Computed properties of TlMnF6 (R-3)

This crystal was modelled from TlCrF6 (R-3) by replacing Cr by Mn.

How was it computed?
Structure relaxed by PBEsol in our DFT code. Also run on that structure: PBEsol+U (VASP; U = 4 eV on V d, U = 3.7 eV on Cr d, U = 3.9 eV on Mn d). Relaxed separately: the machine-learned potential SevenNet-0.

Computing times, on virtual CPUs of a shared AMD EPYC server
Method | k-points | One run
PBEsol (our DFT code) | 8×8×8 | 76 s on 1 CPU
PBEsol+U (VASP) | 8×8×8 | not given
r2SCAN (our DFT code) | 8×8×8 | 67 s on 1 CPU
TASK (VASP) | 8×8×8 | not given
HSE06 (VASP) | 5×5×5 | not given
SevenNet-0 | n/a | under 1 s on 1 CPU
PBEsol+DMFT (w2dynamics) | 8×8×8 | not given
One run is the wall time to compute the 8-atom cell from scratch, at fixed geometry with those k-points, plus any analysis of its bands, orbitals and charges, which differs between methods. DMFT's k-points and times are for primitive cells, which can have fewer atoms, and one run covers its bands and all the iterations of its loop.

A machine-learned potential finds that this structure, once disturbed, distorts and gains at least 27 meV per atom. PBEsol often misses the gap of magnetic compounds like this one. The formation energy's elemental references include antiferromagnetic fcc Mn. Bulk TlMnF6 was computed with parallel spins. At its relaxed geometry under PBEsol, the lower of two antiparallel starts ends within 15 meV per magnetic atom, so the true order is left open.

Where are the atoms?
{"space_group": "R-3 (No. 148, hexagonal axes)", "abc_angstrom": [5.385, 5.385, 14.353], "angles": [90, 90, 120], "sites": [["F", "18f", 0.0483, 0.3991, 0.2401], ["Mn", "3b", 0, 0, 0.5], ["Tl", "3a", 0, 0, 0]]}

What does the calculation predict?
Formation energy (eV/atom): PBEsol gives −2.100
Spin moment per atom (μB): PBEsol gives 0.39, PBEsol+U gives 0.47
Volume per atom (Å³): PBEsol gives 15.02, SevenNet-0 gives 16.50
Bulk modulus (GPa): PBEsol gives 6

It has no band gap in PBEsol, and the states at the Fermi level are mainly Tl s and F p. The hybrid HISS in our DFT code has no result, as its electronic state failed the program's own checks. The hybrid HSE06 in our DFT code has no result, as its electronic state failed the program's own checks. Dynamical mean-field theory (PBEsol+DMFT in w2dynamics; U = 6.8 eV and J = 0.76 eV on Mn d; a static U of 12 eV on F p) describes the paramagnet at 600 K. Such results depend on U and J, and some true Mott insulators stay metals. The paramagnet is a metal whose carriers scatter off the localised d electrons of Mn, so no mass enhancement is given. It has unscreened d moments of up to 3.1 μB.

What is known of its stability?
At 0 K, PBEsol finds no imaginary vibration at the zone centre, though SevenNet-0 finds it unstable, with imaginary vibration at the zone centre (down to 321i cm⁻¹).